Relaxed structures: AgGa2Se4

In AgGa2Se4, one Ga atom in 10 (site 2 of 2) was replaced by Zn or Cd. All runs used one cell of 35 atoms, in which the atoms and the lattice relaxed.

Zn substituting for Ga (site 2 of 2) in AgGa2Se4 (I-4), 1 in 10, relaxed in PBEsol:
{"group": "I-4", "cell": {"a": 12.374, "c": 10.895}, "sites": [["Ag", "2d", 0, 0.5, 0.75], ["Ag", "8g", 0.101, 0.1996, 0.2518], ["Ga", "2c", 0, 0.5, 0.25], ["Ga", "8g", 0.0964, 0.2021, 0.7493], ["Ga", "8g", 0.0996, 0.6992, 0.4989], ["Se", "8g", 0.0356, 0.3512, 0.1112], ["Se", "8g", 0.0491, 0.8354, 0.8889], ["Se", "8g", 0.0533, 0.864, 0.3891], ["Se", "8g", 0.0648, 0.3493, 0.6078], ["Se", "8g", 0.2369, 0.7549, 0.111], ["Zn", "2a", 0, 0, 0]]}

Zn substituting for Ga (site 2 of 2) in AgGa2Se4 (I-4), 1 in 10, relaxed in HSE06 (doubtful: it relaxed to a cell whose proportions differ from the given one's by over 8%):
{"group": "I-4", "cell": {"a": 13.234, "c": 10.236}, "sites": [["Ag", "2d", 0, 0.5, 0.75], ["Ag", "8g", 0.1006, 0.8016, 0.2317], ["Ga", "2c", 0, 0.5, 0.25], ["Ga", "8g", 0.0914, 0.7927, 0.758], ["Ga", "8g", 0.1016, 0.3031, 0.0042], ["Se", "8g", 0.0452, 0.6466, 0.3765], ["Se", "8g", 0.0467, 0.1557, 0.6224], ["Se", "8g", 0.0548, 0.6534, 0.8998], ["Se", "8g", 0.0632, 0.1438, 0.1127], ["Se", "8g", 0.2337, 0.7543, 0.6189], ["Zn", "2b", 0, 0, 0.5]]}

Cd substituting for Ga (site 2 of 2) in AgGa2Se4 (I-4), 1 in 10, relaxed in PBEsol:
{"group": "I-4", "cell": {"a": 12.447, "c": 10.875}, "sites": [["Ag", "2d", 0, 0.5, 0.75], ["Ag", "8g", 0.0994, 0.1965, 0.2537], ["Cd", "2a", 0, 0, 0], ["Ga", "2c", 0, 0.5, 0.25], ["Ga", "8g", 0.0961, 0.2079, 0.7443], ["Ga", "8g", 0.1003, 0.698, 0.4969], ["Se", "8g", 0.0363, 0.35, 0.1145], ["Se", "8g", 0.051, 0.8219, 0.8828], ["Se", "8g", 0.0565, 0.8637, 0.3894], ["Se", "8g", 0.0643, 0.3534, 0.602], ["Se", "8g", 0.2396, 0.7567, 0.114]]}

Cd substituting for Ga (site 2 of 2) in AgGa2Se4 (I-4), 1 in 10, relaxed in HSE06 (doubtful: it relaxed to a cell whose proportions differ from the given one's by over 8%):
{"group": "I-4", "cell": {"a": 13.191, "c": 10.285}, "sites": [["Ag", "2d", 0, 0.5, 0.75], ["Ag", "8g", 0.1015, 0.7992, 0.1915], ["Cd", "2b", 0, 0, 0.5], ["Ga", "2c", 0, 0.5, 0.25], ["Ga", "8g", 0.0854, 0.7892, 0.768], ["Ga", "8g", 0.1081, 0.3117, 0.0081], ["Se", "8g", 0.0422, 0.6537, 0.365], ["Se", "8g", 0.0534, 0.6489, 0.9112], ["Se", "8g", 0.0574, 0.1608, 0.6416], ["Se", "8g", 0.0711, 0.145, 0.0984], ["Se", "8g", 0.223, 0.7597, 0.6175]]}
